Monoclinic Ge2TeSeS5 from first principles

This crystal was built from Sn2TeSe6 (C2/m) by replacing Sn by Ge, then replacing 83.3% of the Se by S in an ordered pattern.

How was it computed?
VASP relaxed the cell in r2SCAN+rVV10, with PBE PAW potentials (S, Ge_d, Se, Te), a 500 eV cutoff, Gaussian smearing of 0.1 eV. That geometry also served for the hybrid HSE06 (VASP). A copy was also relaxed with rev-vdW-DF2 (Quantum ESPRESSO).

Computing times, on virtual CPUs of a shared AMD EPYC server
Method | k-points | One run
r2SCAN+rVV10 (VASP) | 8×4×8 | not given
rev-vdW-DF2 (Quantum ESPRESSO) | 8×4×8 | 4.4 min on 8 CPUs
HSE06 (VASP) | 8×4×8 | not given
One run is the wall time to compute the 9-atom cell from scratch, at fixed geometry with those k-points, plus any analysis of its bands, orbitals and charges, which differs between methods. HSE06 (VASP) takes its exact exchange from every second k-point along each axis.

The HSE06 k-mesh misses a band edge, which was reached by a step of 0.09 eV along the r2SCAN+rVV10 bands. Spin-orbit coupling is left out of the properties listed below, though the crystal holds Te. The formation energy's elemental references include the S8 molecule.

Where are the atoms?
The crystal is monoclinic (Cm). Its primitive cell in extended XYZ format, in Å:
9
Lattice="0 0 3.5639 -7.3686 0.0724 0 1.8453 -7.5673 -1.782" pbc="T T T"
S -0.173 -2.588 0
S -5.308 -4.791 1.782
S -3.56 -2.548 0
S -3.631 -7.402 0
S -1.994 -0.145 1.782
Se -1.839 -5.04 1.782
Ge -3.668 -4.94 0
Ge -1.891 -2.526 1.782
Te -0.028 -0.001 0

What is known of its stability?
Its r2SCAN+rVV10 energy of mixing from Ge2TeSe6 and Ge2TeS6 in the C2/m structure is +11 meV/atom.

What does the calculation predict?
Property | Method and value
Band gap (eV) | r2SCAN+rVV10 gives 0.09, HSE06 gives 0.49, rev-vdW-DF2 gives 0.00
Formation energy (eV/atom) | r2SCAN+rVV10 gives −0.174, rev-vdW-DF2 gives −0.171
Volume per atom (Å³) | r2SCAN+rVV10 gives 22.03, rev-vdW-DF2 gives 22.20